Ca4Mg4SnGe3 (I4mm)

Ca4Mg4SnGe3 was derived from CaMgSn (P4/nmm) by replacing 75% of the Sn by Ge in an ordered pattern.

The geometry is from r2SCAN (our DFT code, 500 eV cutoff) under symmetry constraints. Values from the hybrid HSE06 (our DFT code) and PBEsol (our DFT code) follow a separate relaxation.

Computing times, on virtual CPUs of a shared AMD EPYC server
Method | k-points | One run
r2SCAN (our DFT code) | 6×6×6 | 1.9 min on 1 CPU
PBEsol (our DFT code) | 6×6×6 | 72 s on 1 CPU
r2SCAN+SOC (our DFT code) | 6×6×6 | 80 s on 4 CPUs
SCAN+rVV10 (VASP) | 6×6×6 | not given
HSE06 (our DFT code) | 6×6×6 | 54 s on 12 CPUs
One run is the wall time to compute the 12-atom cell from scratch, at fixed geometry with those k-points, plus any analysis of its bands, orbitals and charges, which differs between methods.

Property | Method and value
Band gap (eV) | r2SCAN gives 0.30, HSE06 gives 0.39, PBEsol gives 0.00
Formation energy (eV/atom) | r2SCAN gives −0.623, HSE06 gives −0.579, PBEsol gives −0.565
Volume per atom (Å³) | r2SCAN gives 24.60, HSE06 gives 24.80, PBEsol gives 24.13
Bulk modulus (GPa) | HSE06 gives 46, PBEsol gives 46
Harmonic-mean hole mass (m_e) | r2SCAN gives 0.22
Shear modulus (GPa) | HSE06 gives 36, PBEsol gives 33

In r2SCAN the gap is nearly direct in this ordered cell; the valence edge is mainly Ge p and Sn p; the conduction edge is mainly Ca s and Ca d.

At 0 K, r2SCAN finds no imaginary vibration at the zone centre. Its r2SCAN energy of mixing from CaMgSn and CaMgGe in the P4/nmm structure is +12 meV/atom.

The crystal is tetragonal (I4mm). Its primitive cell in fractional coordinates:
a, b, c = 6.307, 6.307, 8.656 Å; α, β, γ = 111.37°, 111.37°, 90°
Mg 0.0021 0.9937 0.9958
Mg 0.4937 0.5021 0.9958
Mg 0.0021 0.5021 0.9958
Mg 0.4937 0.9937 0.9958
Ca 0.9241 0.9241 0.3481
Ca 0.4241 0.4241 0.3481
Ca 0.5769 0.0769 0.6538
Ca 0.0818 0.5818 0.6635
Ge 0.1333 0.1333 0.7666
Ge 0.6333 0.6333 0.7666
Ge 0.3648 0.8648 0.2296
Sn 0.8703 0.3703 0.2406